Relaxed structures: SrHfNi2Sb2

A uniaxial stress strained SrHfNi2Sb2 along [1-100]. Positive strain is tensile. Indices refer to the conventional cell of the ordered crystal (R3m). The atoms and the rest of the lattice relaxed, so that the only stress is the imposed one.

SrHfNi2Sb2 (R3m), -2% uniaxial strain along [1-100], relaxed in PBEsol (VASP):
{"group": "Cm", "cell": {"a": 7.337, "b": 4.337, "c": 8.401, "beta": 107.07}, "sites": [["Hf", "2a", 0.2534, 0, 0.758], ["Ni", "2a", 0.3529, 0, 0.0552], ["Ni", "2a", 0.3845, 0.5, 0.6549], ["Sb", "2a", 0.012, 0.5, 0.5394], ["Sb", "2a", 0.4923, 0.5, 0.9819], ["Sr", "2a", 0.2549, 0.5, 0.2606]]}

SrHfNi2Sb2 (R3m), -1% uniaxial strain along [1-100], relaxed in PBEsol (VASP):
{"group": "Cm", "cell": {"a": 7.412, "b": 4.331, "c": 8.361, "beta": 107.26}, "sites": [["Hf", "2a", 0.2529, 0, 0.7578], ["Ni", "2a", 0.3527, 0, 0.0562], ["Ni", "2a", 0.3846, 0.5, 0.6547], ["Sb", "2a", 0.0125, 0.5, 0.5391], ["Sb", "2a", 0.4933, 0.5, 0.9824], ["Sr", "2a", 0.254, 0.5, 0.2599]]}

SrHfNi2Sb2 (R3m), +1% uniaxial strain along [1-100], relaxed in PBEsol (VASP):
{"group": "Cm", "cell": {"a": 7.562, "b": 4.313, "c": 8.287, "beta": 107.64}, "sites": [["Hf", "2a", 0.2521, 0, 0.7573], ["Ni", "2a", 0.3521, 0, 0.0581], ["Ni", "2a", 0.3851, 0.5, 0.6544], ["Sb", "2a", 0.0132, 0.5, 0.5381], ["Sb", "2a", 0.4951, 0.5, 0.9832], ["Sr", "2a", 0.2524, 0.5, 0.259]]}

SrHfNi2Sb2 (R3m), +2% uniaxial strain along [1-100], relaxed in PBEsol (VASP):
{"group": "Cm", "cell": {"a": 7.637, "b": 4.304, "c": 8.259, "beta": 107.81}, "sites": [["Hf", "2a", 0.2518, 0, 0.757], ["Ni", "2a", 0.3519, 0, 0.0587], ["Ni", "2a", 0.3854, 0.5, 0.6543], ["Sb", "2a", 0.0135, 0.5, 0.5377], ["Sb", "2a", 0.4959, 0.5, 0.9836], ["Sr", "2a", 0.2516, 0.5, 0.2587]]}

SrHfNi2Sb2 (R3m), +2% uniaxial strain along [1-100], other dimensions held, relaxed in PBEsol (VASP):
{"group": "Cm", "cell": {"a": 7.637, "b": 4.323, "c": 8.333, "beta": 107.79}, "sites": [["Hf", "2a", 0.252, 0, 0.7571], ["Ni", "2a", 0.3512, 0, 0.0561], ["Ni", "2a", 0.3856, 0.5, 0.6553], ["Sb", "2a", 0.0138, 0.5, 0.5396], ["Sb", "2a", 0.4954, 0.5, 0.9829], ["Sr", "2a", 0.252, 0.5, 0.2589]]}
